Orthorhombic CuPS2 from first principles

This crystal was derived from CuSbS2 (Amm2; itself made from SnSe by substitution) by replacing Sb by P.

Method
GPAW relaxed the cell in PBEsol, with GPAW's PBE PAW data sets, plane waves to 550 eV, Gaussian smearing of 0.1 eV. A copy was also relaxed with the machine-learned potential PET-OMAD-S.

Computing times, on virtual CPUs of a shared server
Method | k-points | One run
PBEsol (GPAW) | 10×11×11 | 3 min on 2 CPUs
PET-OMAD-S | n/a | under 1 s on 1 CPU
One run is the wall time to compute the 4-atom cell from scratch, at fixed geometry with those k-points, plus any analysis of its bands, orbitals and charges, which differs between methods.

A machine-learned potential finds that this structure, once disturbed, distorts and gains at least 309 meV per atom. The density of states is a broadened average over interpolated bands, and can be 20% or more from the value at the Fermi level itself. The formation energy's elemental references include orthorhombic P and the S8 molecule. The Fermi velocity is from interpolated bands, which at times puts it 10 to 20% too low.

Structure
data_CuPS2
_symmetry_space_group_name_H-M 'Amm2'
_symmetry_Int_Tables_number 38
_cell_length_a 3.425
_cell_length_b 3.215
_cell_length_c 11.187
_cell_angle_alpha 90
_cell_angle_beta 90
_cell_angle_gamma 90
loop_
_atom_site_label
_atom_site_fract_x
_atom_site_fract_y
_atom_site_fract_z
S1 0 0 0.3446
S2 0.5 0 0.589
Cu1 0 0 0.1424
P1 0.5 0 0.9241

Properties
Method | Formation energy (eV/atom) | Volume per atom (Å³) | Density of states at E_F (states/eV per atom) | Mean Fermi velocity (10⁵ m/s)
PBEsol | 0.078 | 15.40 | 0.32 | 5.3
PET-OMAD-S | 0.089 | 15.39 | n/a | n/a

It has no band gap in PBEsol, and the states at the Fermi level are mainly S p and Cu d.

Stability
At 0 K, PET-OMAD-S finds it unstable, with imaginary vibration at the zone centre (down to 297i cm⁻¹). In PBEsol it is unstable against its elements.